Orthorhombic Li2Ga2Se3S from first principles

Li2Ga2Se3S was derived from InGaSe2 (I4/mcm) by replacing 25% of the Se by S in an ordered pattern, then replacing In by Li.

How was it computed?
r2SCAN: meta-GGA DFT (VASP), gave the structure
HSE06: hybrid DFT (VASP), at the r2SCAN geometry
PBEsol: plane-wave DFT (VASP), relaxed for itself

Computing times, on virtual CPUs of a shared Intel Xeon server
Method | k-points | One run
r2SCAN (VASP) | 8×8×8 | 3.8 min on 6 CPUs
PBEsol (VASP) | 8×8×8 | 3.8 min on 2 CPUs
HSE06 (VASP) | 4×4×4 | 11 min on 16 CPUs
One run is the wall time to compute the 8-atom cell from scratch, at fixed geometry with those k-points, plus any analysis of its bands, orbitals and charges, which differs between methods.

A machine-learned potential finds that this structure, once disturbed, distorts and gains at least 63 meV per atom. The formation energy's elemental references include the S8 molecule.

Where are the atoms?
The crystal is orthorhombic, Fmm2 (No. 42), with a = 6.235 Å, b = 10.441 Å, c = 10.192 Å. Its sites are Ga 8d (0.254, 0, 0.0025); S 4a (0, 0, 0.6698); Se 4a (0, 0, 0.3195), 8c (0, 0.1766, 0.0000); Li 8b (1/4, 1/4, 0.2528). Ga has 1 S at 2.30 and 3 Se at 2.42 to 2.43 Å.

What does the calculation predict?
Property | Method and value
Band gap (eV) | r2SCAN gives 2.19, HSE06 gives 2.76, PBEsol gives 1.62
Formation energy (eV/atom) | r2SCAN gives −0.937, PBEsol gives −0.810
Volume per atom (Å³) | r2SCAN gives 20.73, PBEsol gives 19.84
Harmonic-mean electron mass (m_e) | r2SCAN gives 0.382, PBEsol gives 0.349
Harmonic-mean hole mass (m_e) | r2SCAN gives 0.57, PBEsol gives 0.51

In r2SCAN the gap is indirect; the valence edge is mainly Se p; the conduction edge is mainly Ga s.

What is known of its stability?
At 0 K, the machine-learned potential PET-MAD-S 1.6 finds it unstable, with imaginary vibration at the zone centre (down to 137i cm⁻¹).